Crystal record: Rh5Sn (C2/m)

The starting structure is a calculated one from the Alexandria database (agm002351903).

We optimised the atoms and lattice with plane-wave r2SCAN in VASP, keeping the symmetry. For comparison we relaxed it with the machine-learned potential PET-OMat-S.

Computing times, on virtual CPUs of a shared Intel Xeon server
Method | k-points | One run
r2SCAN (VASP) | 11×11×7 | not given
r2SCAN (GPAW) | 11×11×7 | 10 min on 8 CPUs
MVS (VASP) | 11×11×7 | not given
PET-OMat-S | n/a | under 1 s on 1 CPU
One run is the wall time to compute the 6-atom cell from scratch, at fixed geometry with those k-points, plus any analysis of its bands, orbitals and charges, which differs between methods.

The density of states is a broadened average over interpolated bands, and can be 20% or more from the value at the Fermi level itself.

Monoclinic, C2/m (No. 12), with a = 8.667 Å, b = 3.907 Å, c = 5.488 Å, β = 108.2°
Rh 2a (0, 0, 0), 4i (0.329, 0, 0.158), 4i (0.668, 0, 0.326)
Sn 2c (0, 0, 1/2)

Property | Method and value
Formation energy (eV/atom) | r2SCAN gives −0.135, PET-OMat-S gives −0.141
Volume per atom (Å³) | r2SCAN gives 14.71, PET-OMat-S gives 15.02
Bulk modulus (GPa) | PET-OMat-S gives 213
Density of states at E_F (states/eV per atom) | r2SCAN gives 1.29

It has no band gap in r2SCAN, and the states at the Fermi level are mainly Rh d.

At 0 K, PET-OMat-S finds no imaginary vibration in a supercell of 48 atoms.